Relaxed structures: IrAg

In IrAg, every Ir atom was replaced by Al or Ni. Each began in the structure of IrAg, and the atoms and the lattice relaxed within its symmetry.

IrAg (Cmmm), unstable to distortion according to a learned potential, relaxed in PBE (CP2K):
{"group": "Cmmm", "cell": {"a": 2.755, "b": 4.721, "c": 4.923}, "sites": [["Ag", "2c", 0, 0.5, 0.5], ["Ir", "2a", 0, 0, 0]]}

NiAg (Cmmm), spin-polarized, unstable to distortion according to a learned potential, relaxed in PBE (CP2K):
{"group": "Cmmm", "cell": {"a": 2.859, "b": 4.542, "c": 4.477}, "sites": [["Ag", "2c", 0, 0.5, 0.5], ["Ni", "2a", 0, 0, 0]]}

AlAg (Cmmm), held on the lattice of IrAg, relaxed in PBEsol (VASP):
{"group": "Cmmm", "cell": {"a": 2.726, "b": 4.669, "c": 4.824}, "sites": [["Ag", "2c", 0, 0.5, 0.5], ["Al", "2a", 0, 0, 0]]}

AlAg (Cmmm), held on the lattice of IrAg, relaxed in PBE (CP2K):
{"group": "Cmmm", "cell": {"a": 2.755, "b": 4.721, "c": 4.923}, "sites": [["Ag", "2c", 0, 0.5, 0.5], ["Al", "2a", 0, 0, 0]]}
